Orthorhombic SnHg3S4 from first principles

SnHg3S4 was derived from SnHg3S4 (I-42m) by rearranging the Sn and Hg atoms into a pattern of space group Ama2.

VASP relaxed the cell in PBEsol, with PBE PAW potentials (S, Sn_d, Hg), a 450 eV cutoff, Gaussian smearing of 0.1 eV. A copy was also relaxed with the machine-learned potential SevenNet-0.

Computing times, on virtual CPUs of a shared Intel Xeon server
Method | k-points | One run
PBEsol (VASP) | 5×5×4 | 2.9 min on 4 CPUs
r2SCAN (VASP) | 5×5×4 | 3.4 min on 8 CPUs
SevenNet-0 | n/a | under 1 s on 1 CPU
One run is the wall time to compute the 16-atom cell from scratch, at fixed geometry with those k-points, plus any analysis of its bands, orbitals and charges, which differs between methods.

A machine-learned potential finds that this structure, once disturbed, distorts and gains at least 20 meV per atom. The formation energy's elemental references include the S8 molecule. The density of states is a broadened average over interpolated bands, and can be 20% or more from the value at the Fermi level itself.

Property | PBEsol | SevenNet-0
Formation energy (eV/atom) | −0.144 | −0.161
Volume per atom (Å³) | 27.11 | 28.62
Density of states within 0.4 eV of E_F (states/eV per atom) | 0.21 | n/a

It has no band gap in PBEsol, and the states at the Fermi level are mainly S p and Sn s. Local-orbital PBEsol in the program SIESTA disagrees on the formation energy, giving −0.376 eV/atom.

At 0 K, SevenNet-0 finds it unstable, with imaginary vibration at the zone centre (down to 73i cm⁻¹). In PBEsol another ordering, of space group Fmm2, lies 11 meV/atom lower.

The crystal is orthorhombic (Amm2). Its 16-atom cell in fractional coordinates:
a, b, c = 7.334, 7.334, 8.406 Å; α, β, γ = 90°, 90°, 106.34°
S 0.3999 0.6423 0.75
S 0.8577 0.1001 0.25
S 0.8674 0.6326 0
S 0.368 0.132 0.5
S 0.3999 0.6423 0.25
S 0.8577 0.1001 0.75
S 0.368 0.132 0
S 0.8674 0.6326 0.5
Hg 0.4993 0.4981 0
Hg 0.0019 0.0007 0.5
Hg 0.0019 0.0007 0
Hg 0.4993 0.4981 0.5
Hg 0.4954 0.0046 0.75
Hg 0.4954 0.0046 0.25
Sn 0.0104 0.4896 0.25
Sn 0.0104 0.4896 0.75